Nb4C2SeSTe2 (Cm)

This crystal was modelled from Nb2CSTe (P3m1) by replacing 50% of the S by Se in an ordered pattern.

How was it computed?
Structure relaxed by r2SCAN+D3(BJ) in our DFT code. Relaxed separately: the hybrid HSE06+D3(BJ) (our DFT code) and rVV10 (our DFT code).

Computing times, on virtual CPUs of a shared AMD EPYC server
Method | k-points | One run
r2SCAN+D3(BJ) (our DFT code) | 8×8×8 | 2.5 min on 2 CPUs
rVV10 (our DFT code) | 8×8×8 | 2.7 min on 1 CPU
TPSS (VASP) | 8×8×8 | not given
HSE03 (our DFT code) | 8×8×8 | 94 s on 16 CPUs
HSE06+D3(BJ) (our DFT code) | 8×8×8 | 2.2 min on 12 CPUs
One run is the wall time to compute the 10-atom cell from scratch, at fixed geometry with those k-points, plus any analysis of its bands, orbitals and charges, which differs between methods.

The formation energy's elemental references include diamond-cubic C and the S8 molecule. HSE06+D3(BJ) (our DFT code): In tests on layered crystals, this functional made a layer's own lattice about 1% too small, and put the layers about 3% too close. HSE06+D3(BJ) tends to make a metal's bands too wide and its moments too large, so a GGA is often nearer to measurement. The density of states is a broadened average over interpolated bands, and can be 20% or more from the value at the Fermi level itself.

What does the calculation predict?
Formation energy (eV/atom): r2SCAN+D3(BJ) gives −0.833, HSE06+D3(BJ) gives −0.864, rVV10 gives −0.681
Volume per atom (Å³): r2SCAN+D3(BJ) gives 17.97, HSE06+D3(BJ) gives 16.69, rVV10 gives 18.67
Density of states within 0.4 eV of E_F (states/eV per atom): r2SCAN+D3(BJ) gives 0.24, HSE06+D3(BJ) gives 0.17, rVV10 gives 0.30

It has no band gap in r2SCAN+D3(BJ), and the states at the Fermi level are mainly Nb d. It has none in HSE03 or HSE06+D3(BJ) either. VdW-DF2 in the program VASP disagrees on the volume per atom, giving 20.14 Å³.

What is known of its stability?
At 0 K, r2SCAN+D3(BJ) finds no imaginary vibration at the zone centre.

Where are the atoms?
The crystal is monoclinic (Cm). Its primitive cell in extended XYZ format, in Å:
10
Lattice="-3.3497 0 0 0 5.7917 0.001 1.6749 -2.8974 -9.2631" pbc="T T T"
C 0 -1.933 -8.125
C -1.675 0.966 -8.135
Se -1.675 4.827 -1.794
S 0 1.933 -1.643
Nb 0 0.02 -0.052
Nb -1.675 2.876 -0.049
Nb -1.675 -0.965 -7.024
Nb 0 1.928 -7.039
Te -1.675 2.887 -4.946
Te 0 0.002 -4.948